SrZn3Si (I4mm)

This crystal was derived from SrAl3Si (I4mm) by replacing Al by Zn.

Method
Our DFT code relaxed the cell in r2SCAN, with our DFT code's soft PAW datasets, plane waves to 500 eV, Gaussian smearing of 0.1 eV. A copy was also relaxed with the hybrid HSE06 (our DFT code).

Computing times, on virtual CPUs of a shared AMD EPYC server
Method | k-points | One run
r2SCAN (our DFT code) | 9×9×9 | 47 s on 1 CPU
LAK (VASP) | 9×9×9 | not given
MS-PBEl (VASP) | 9×9×9 | not given
HSE06 (our DFT code) | 7×7×7 | 46 s on 4 CPUs
HISS (our DFT code) | 7×7×7 | 49 s on 4 CPUs
One run is the wall time to compute the 5-atom cell from scratch, at fixed geometry with those k-points, plus any analysis of its bands, orbitals and charges, which differs between methods.

The plasma energy is the unscreened one, from the bands' slopes on the Fermi surface, which was sampled on a fine grid of its own, and not on the k-mesh. It is not the plasmon's energy, which is shifted by transitions between bands. Among metals that have been measured, Drude fits to optical data mostly come within 10% of such values for simple and noble metals. They are up to about 40% lower for transition metals and their compounds, and lower still for strongly correlated ones. The mean over directions is a root mean square. The resistivity is only the part that phonons cause in a perfect, ordered crystal, by the Boltzmann equation with harmonic phonons and no thermal expansion. In tests, half of 74 compounds measured 1.1 to 2 times r2SCAN's value, or 1.2 to 2.1 times PBEsol's, in part from their defects. A quarter measured more, carbides often several times as much, and a few about a third less than was computed. The mean over directions is the inverse of the mean conductivity, and is near a polycrystal's value. HSE06 tends to make a metal's bands too wide and its moments too large, so a GGA is often nearer to measurement.

Properties
Formation energy (eV/atom): r2SCAN gives −0.338, HSE06 gives −0.291
Volume per atom (Å³): r2SCAN gives 19.25, HSE06 gives 19.85
Resistivity from phonons at 300 K (mean over directions), in μΩ cm: r2SCAN gives 15.1
Drude plasma energy (mean over directions), in eV: r2SCAN gives 5.41

It has no band gap in r2SCAN. It has none in HSE06 or HISS either.

Stability
At 0 K, r2SCAN finds no imaginary vibration in a supercell of 135 atoms.

Structure
data_SrZn3Si
_symmetry_space_group_name_H-M 'I4mm'
_symmetry_Int_Tables_number 107
_cell_length_a 4.229
_cell_length_b 4.229
_cell_length_c 10.763
_cell_angle_alpha 90
_cell_angle_beta 90
_cell_angle_gamma 90
loop_
_atom_site_label
_atom_site_fract_x
_atom_site_fract_y
_atom_site_fract_z
Zn1 0 0 0.6166
Zn2 0 0.5 0.2541
Si1 0 0 0.3845
Sr1 0 0 0.0016